Relaxed structures: CaZn2Sb2

In CaZn2Sb2, one Zn atom in 12 was replaced by Al or Ga. All runs used one cell of 30 atoms, in which the atoms and the lattice relaxed.

Al substituting for Zn in CaZn2Sb2 (P-3m1), 1 in 12, relaxed in PBE (VASP):
{"group": "P31m", "cell": {"a": 7.835, "c": 14.829}, "sites": [["Al", "1a", 0, 0, 0.6846], ["Ca", "3c", 0, 0.3348, 0.0008], ["Ca", "3c", 0, 0.3367, 0.497], ["Sb", "1a", 0, 0, 0.3725], ["Sb", "1a", 0, 0, 0.869], ["Sb", "2b", "1/3", "2/3", 0.3697], ["Sb", "2b", "1/3", "2/3", 0.8724], ["Sb", "3c", 0, 0.6679, 0.1282], ["Sb", "3c", 0, 0.6687, 0.6288], ["Zn", "1a", 0, 0, 0.1828], ["Zn", "2b", "1/3", "2/3", 0.1801], ["Zn", "2b", "1/3", "2/3", 0.685], ["Zn", "3c", 0, 0.6616, 0.8199], ["Zn", "3c", 0, 0.668, 0.3176]]}

Ga substituting for Zn in CaZn2Sb2 (P-3m1), 1 in 12, relaxed in PBE (VASP):
{"group": "P31m", "cell": {"a": 7.833, "c": 14.875}, "sites": [["Ca", "3c", 0, 0.3321, 0.0001], ["Ca", "3c", 0, 0.3325, 0.4976], ["Ga", "1a", 0, 0, 0.6803], ["Sb", "1a", 0, 0, 0.3715], ["Sb", "1a", 0, 0, 0.8677], ["Sb", "2b", "1/3", "2/3", 0.3703], ["Sb", "2b", "1/3", "2/3", 0.874], ["Sb", "3c", 0, 0.6592, 0.6288], ["Sb", "3c", 0, 0.667, 0.1283], ["Zn", "1a", 0, 0, 0.1815], ["Zn", "2b", "1/3", "2/3", 0.1814], ["Zn", "2b", "1/3", "2/3", 0.6869], ["Zn", "3c", 0, 0.6608, 0.8194], ["Zn", "3c", 0, 0.6669, 0.3171]]}
